Orthorhombic BAl4NAs4 from first principles

This crystal was built from GaAl4PAs4 (Imm2; itself made from AlAs by substitution) by replacing P by N, then replacing Ga by B.

Method
Structure relaxed by r2SCAN in the program VASP. Relaxed separately: PBEsol (VASP) and the machine-learned potential SevenNet-0.

Computing times, on virtual CPUs of a shared AMD EPYC server
Method | k-points | One run
r2SCAN (VASP) | 8×8×8 | 4.9 min on 12 CPUs
PBEsol (VASP) | 8×8×8 | 3.1 min on 2 CPUs
mBEEF (VASP) | 8×8×8 | 3.8 min on 4 CPUs
SevenNet-0 | n/a | under 1 s on 1 CPU
One run is the wall time to compute the 10-atom cell from scratch, at fixed geometry with those k-points, plus any analysis of its bands, orbitals and charges, which differs between methods.

A machine-learned potential finds that this structure, once disturbed, distorts and gains at least 241 meV per atom.

Structure
data_BAl4NAs4
_symmetry_space_group_name_H-M 'Imm2'
_symmetry_Int_Tables_number 44
_cell_length_a 3.8
_cell_length_b 19.269
_cell_length_c 5.092
_cell_angle_alpha 90
_cell_angle_beta 90
_cell_angle_gamma 90
loop_
_atom_site_label
_atom_site_fract_x
_atom_site_fract_y
_atom_site_fract_z
Al1 0 0.196 0.9908
Al2 0 0.4243 0.9637
N1 0.5 0 0.2309
B1 0 0 0.0245
As1 0 0.3078 0.7731
As2 0 0.0834 0.7697

Stability
At 0 K, SevenNet-0 finds it unstable, with imaginary vibration at the zone centre (down to 784i cm⁻¹).

Properties
Property | Method and value
Formation energy (eV/atom) | r2SCAN gives −0.281, PBEsol gives −0.145, SevenNet-0 gives −0.150
Volume per atom (Å³) | r2SCAN gives 18.64, PBEsol gives 18.37, SevenNet-0 gives 18.67

It has no band gap in r2SCAN.